Computed properties of AlIn5Ga6O18 (P1)

This crystal was derived from InGaS3 (P61) by replacing S by O, then replacing 16.7% of the In by Al in an ordered pattern.

How was it computed?
VASP relaxed the cell in r2SCAN, with PBE PAW potentials (O, Al, Ga_d, In_d), a 520 eV cutoff, Gaussian smearing of 0.02 eV. That geometry also served for the hybrid HSE06 (VASP).

Computing times, on virtual CPUs of a shared Intel Xeon server
Method | k-points | One run
r2SCAN (VASP) | 4×4×1 | 6.8 min on 8 CPUs
HSE06 (VASP) | 2×2×1 | 9.7 min on 16 CPUs
HSEsol (VASP) | 2×2×1 | 8.2 min on 16 CPUs
One run is the wall time to compute the 30-atom cell from scratch, at fixed geometry with those k-points, plus any analysis of its bands, orbitals and charges, which differs between methods.

Optical values are for the mean permittivity over polarisations, from direct transitions, broadened by 0.1 eV or more, and lack excitons, local fields and phonons. They have a k-mesh of their own (6×6×2), which can leave them a few per cent off. For HSE06 they come from the transitions of r2SCAN, all moved by the difference between the direct gaps, which can jump by a few tenths of an eV where that gap changes its k-point or its bands. The onset of absorption is not the band gap. In tests on known crystals, it was typically 23% too low in PBEsol and 8% too low in r2SCAN, but 9% too high with the hybrid HSE06.

Where are the atoms?
The crystal is triclinic (P1). Its primitive cell in extended XYZ format, in Å:
30
Lattice="0.0692 5.0789 2.9427 -0.0493 -5.1238 3.0205 15.0661 0.1726 0.0501" pbc="T T T"
O 0.172 1.64 4.529
O 2.619 -3.24 3.764
O 5.222 0.329 1.888
O 7.752 -1.436 1.166
O 10.418 3.385 2.275
O 12.78 -0.179 4.115
O 5.358 -3.397 2.329
O 7.979 1.485 1.064
O 10.484 -0.165 1.794
O 13.239 3.518 3.638
O 0.344 -1.25 5.192
O 2.868 0.298 4.24
O 1.906 -1.736 1.156
O 4.589 -1.789 4.899
O 7.134 0.081 3.759
O 9.719 1.908 4.9
O 12.293 1.862 1.131
O 14.745 -0.231 2.273
Ga 9.702 3.495 3.965
Ga 12.311 3.454 2.064
Ga 14.646 0.125 4.092
Ga 1.951 -3.338 2.042
Ga 4.504 -3.369 3.945
Ga 7.109 0.123 1.916
Al 15.1 3.575 3.962
In 2.492 3.545 2.103
In 4.968 0.056 3.993
In 7.544 1.714 4.984
In 10.06 -3.382 3.981
In 12.587 -0.014 2.004

What is known of its stability?
Its r2SCAN energy of mixing from InGaO3 and AlGaO3 in the P61 structure is +10 meV/atom.

What does the calculation predict?
Method | Band gap (eV) | Formation energy (eV/atom) | Volume per atom (Å³) | Onset of strong absorption (10 per μm), in eV
r2SCAN | 2.50 | −1.952 | 15.27 | 3.85
HSE06 | 3.60 | n/a | n/a | 4.80

In r2SCAN the gap is nearly direct; the valence edge is mainly O p.